Relaxed structures: Ga8Se5S3

One point defect at a time was put into Ga8Se5S3: Se vacancy (site 1 of 5); Se vacancy (site 2 of 5); S interstitial. The perfect cell has 32 atoms. Its lattice was held, and the atoms relaxed.

Ga8Se5S3 (Cm), relaxed in PBE+D3(BJ) (GPAW):
{"group": "Cm", "cell": {"a": 32.043, "b": 3.717, "c": 6.429, "beta": 101.34}, "sites": [["Ga", "2a", 0.0383, 0, 0.0357], ["Ga", "2a", 0.0387, 0.5, 0.5463], ["Ga", "2a", 0.2121, 0.5, 0.3751], ["Ga", "2a", 0.2122, 0, 0.8782], ["Ga", "2a", 0.29, 0.5, 0.4486], ["Ga", "2a", 0.2903, 0, 0.9568], ["Ga", "2a", 0.4603, 0.5, 0.9595], ["Ga", "2a", 0.4605, 0, 0.4695], ["S", "2a", 0.0725, 0, 0.7409], ["S", "2a", 0.3238, 0.5, 0.1528], ["S", "2a", 0.4267, 0.5, 0.5971], ["Se", "2a", 0.0766, 0.5, 0.2448], ["Se", "2a", 0.1732, 0.5, 0.004], ["Se", "2a", 0.1739, 0, 0.5064], ["Se", "2a", 0.3286, 0, 0.6565], ["Se", "2a", 0.4222, 0, 0.0945]]}

A neutral Se vacancy (site 1 of 5) in Ga8Se5S3 (Cm), 32-atom cell, relaxed in PBE+D3(BJ) (GPAW):
31
Lattice="-1.26 -3.7171 6.3041 1.26 -3.7171 -6.3041 14.7866 1.8585 6.1684" pbc="T T T"
S 3.077 -3.683 -3.767
Se 5.815 -3.715 -1.036
Se 2.569 -5.573 -0.579
Se 2.457 -1.857 -0.556
Se 10.56 -3.718 -0.079
Ga 1.072 -3.749 0.264
Ga 6.774 -1.853 0.265
Ga 9.175 -1.855 0.765
S 13.31 -1.83 1.522
Se 5.149 -5.579 2.115
Se 5.145 -1.857 2.117
S 1.817 -3.748 2.537
Ga 14.157 0.001 2.813
S 9.804 -5.57 3.044
S 9.807 -1.866 3.047
Ga 0.532 -5.574 3.363
Ga 6.138 -3.718 3.393
Ga 0.673 -1.857 3.369
Ga 6.154 -0.002 3.391
Ga 8.548 -3.718 3.854
Ga 8.566 -0.002 3.856
Se 12.657 0.001 4.74
Se 4.535 -3.722 5.264
Ga 13.441 -5.183 5.862
Ga 13.44 -2.249 5.862
Se 9.321 -3.719 6.215
Ga -0.187 -3.682 6.568
Ga 5.512 -1.867 6.563
Ga 7.913 -1.865 7.065
S 12.049 -1.884 7.826
Ga 13.16 0.001 8.626

A neutral Se vacancy (site 2 of 5) in Ga8Se5S3 (Cm), 32-atom cell, relaxed in PBE+D3(BJ) (GPAW):
31
Lattice="-1.26 -3.7171 6.3041 1.26 -3.7171 -6.3041 14.7866 1.8585 6.1684" pbc="T T T"
S 3.107 -3.724 -3.754
Se 5.802 -3.693 -1.078
Se 2.594 -5.574 -0.579
Se 2.607 -1.859 -0.555
Ga 14.846 -1.858 -0.347
Se 10.485 -3.717 -0.117
Ga 1.197 -3.718 0.268
Ga 1.202 0.002 0.271
Ga 6.635 -1.86 0.473
Ga 9.108 -1.86 0.773
S 13.394 -1.852 1.521
Se 5.135 -5.576 2.116
S 1.844 -3.709 2.547
Ga 14.226 -3.716 2.742
S 9.71 -5.576 2.999
S 9.852 -1.86 3.025
Ga 6.095 -3.521 3.239
Ga 6.096 -0.191 3.244
Ga 0.616 -5.575 3.371
Ga 0.588 -1.858 3.361
Ga 8.52 -3.675 3.802
Ga 8.523 -0.045 3.803
Se 12.622 -3.72 4.636
Se 12.626 0.005 4.634
Se 4.543 -3.744 5.225
Ga 13.579 -1.857 5.953
Se 9.223 -3.72 6.186
Ga 5.429 -1.86 6.519
Ga 7.82 -1.86 7.02
S 12.132 -1.863 7.826
Ga 12.983 -3.716 9.055

A neutral S interstitial in Ga8Se5S3 (Cm), 32-atom cell, relaxed in PBE+D3(BJ) (GPAW):
33
Lattice="-1.26 -3.7171 6.3041 1.26 -3.7171 -6.3041 14.7866 1.8585 6.1684" pbc="T T T"
S 2.988 -3.683 -3.744
Se 5.811 -3.714 -1.051
Se 2.987 -5.69 -0.56
S 0.135 -4.269 -0.589
Se 2.842 -1.663 -0.556
Se 10.587 -3.727 -0.087
Ga 6.805 -1.88 0.261
Ga 1.998 -3.672 0.459
Ga 9.19 -1.879 0.766
S 13.507 -1.824 1.57
Se 5.19 -5.584 2.112
Se 5.165 -1.87 2.105
S 1.989 -3.696 2.745
Ga 14.198 -3.713 2.856
S 9.754 -5.598 3.007
S 9.821 -1.857 3.041
Ga 6.192 -3.718 3.37
Ga 6.155 -0.019 3.39
Ga 0.593 -5.527 3.455
Ga 0.596 -1.853 3.487
Ga 8.577 -3.72 3.84
Ga 8.552 -0.018 3.856
Se 12.279 -3.828 4.493
Se 12.409 0.194 4.552
Se 4.629 -3.741 5.251
Ga 12.797 -1.813 5.818
Ga 13.574 -5.456 5.898
Se 9.299 -3.727 6.217
Ga -0.021 -3.596 6.532
Ga 5.528 -1.857 6.538
Ga 7.905 -1.858 7.036
S 11.941 -1.838 7.941
Ga 12.954 -3.667 9.133
